Magnetic moments of Sr3Fe2TeO9 (P-3m1)

The starting structure is Materials Project mp-1218440.

VASP relaxed the atoms and the lattice in PBE+U, with PBE PAW potentials (O, Fe_pv, Sr_sv, Te), a 520 eV cutoff, Gaussian smearing of 0.05 eV, U = 5.3 eV on Fe d and 5×5×3 k-points along the computed cell's own vectors. r2SCAN was run once at that geometry, with no U, from the same starting spins. The spins are collinear and spin–orbit coupling is left out, so no moment has an orbital part. An atom's moment is the part within a sphere round it, so the atoms' moments needn't add up to the cell's. In a test, such moments on V to Ni lay typically 0.2 to 0.4 μB from measured ordered moments. In a test, a search of spin orders like the one below ended with antiparallel spins for three in four known antiferromagnets, and with parallel ones for seven in eight ferromagnets.

Computing times, on virtual CPUs of a shared server
Method | k-points | Work | Runs | Total CPU time
PBE+U (VASP) | 5×5×3 | 1 cell of 15 atoms, relaxed | 5 | 26 min
r2SCAN (VASP) | 5×5×3 | 1 cell of 15 atoms, fixed geometry | 1 | 18 min
A total includes any relaxation, mostly from another method's geometry, and further runs for band edges, spin states, other properties or references, whose cells and meshes can differ.

The PBE+U formation energy is against the pure elements, each relaxed by the same method but with no U on Fe. It includes the fitted corrections of Wang et al. (2021) that the Materials Project uses: −0.687 eV for each O and −2.256 eV for each Fe. In a test on known compounds, such values lay typically 0.05 eV per atom from measured enthalpies, and over 0.18 in one case of ten. It doesn't show whether the crystal is stable against other compounds.

The crystal is trigonal (P-3m1). Its 15-atom cell in JSON:
{"lattice_angstrom": [[5.6409, 0.0, 0.0], [-2.8204, 4.8851, 0.0], [0.0, 0.0, 6.9448]], "species": ["O", "O", "O", "O", "O", "O", "O", "O", "O", "Fe", "Fe", "Sr", "Sr", "Sr", "Te"], "fractional": [[0.0, 0.5, 0.5], [0.5, 0.5, 0.5], [0.5, 0.0, 0.5], [0.6748, 0.8374, 0.1611], [0.3252, 0.1626, 0.8389], [0.1626, 0.8374, 0.1611], [0.8374, 0.1626, 0.8389], [0.1626, 0.3252, 0.1611], [0.8374, 0.6748, 0.8389], [0.3333, 0.6667, 0.3494], [0.6667, 0.3333, 0.6506], [0.0, 0.0, 0.5], [0.6667, 0.3333, 0.18], [0.3333, 0.6667, 0.82], [0.0, 0.0, 0.0]]}

Spin moments in μB, in the same order of atoms:
PBE+U: 0.00 0.00 0.00 0.03 −0.03 0.03 −0.03 0.03 −0.03 4.19 −4.19 0.00 0.00 0.00 0.00
r2SCAN: 0.00 0.00 0.00 0.04 −0.04 0.04 −0.04 0.04 −0.04 3.96 −3.96 0.00 0.00 0.00 0.00

Net spin moment of the 15-atom cell: PBE+U gives 0.00 μB, r2SCAN gives 0.00 μB
Formation energy: PBE+U gives −2.407 eV/atom
Volume: PBE+U gives 12.76 Å³ per atom

In PBE+U the state given has antiparallel spins that cancel, and a gap at the computed k-points. Its spins started with sizes of 5 μB on Fe. The crystal was first relaxed from a start with parallel spins, and one other pattern of signs was then tried at that geometry. That lay 216 meV per atom of Fe below the first state, so it was relaxed in its turn and is the one given. The first had parallel spins, with a net moment of 10.00 μB for this cell. An order that wasn't tried may lie lower. The relaxation kept the symmetry of the atoms and their starting spins. Any distortions of under 0.02 Å were then averaged out.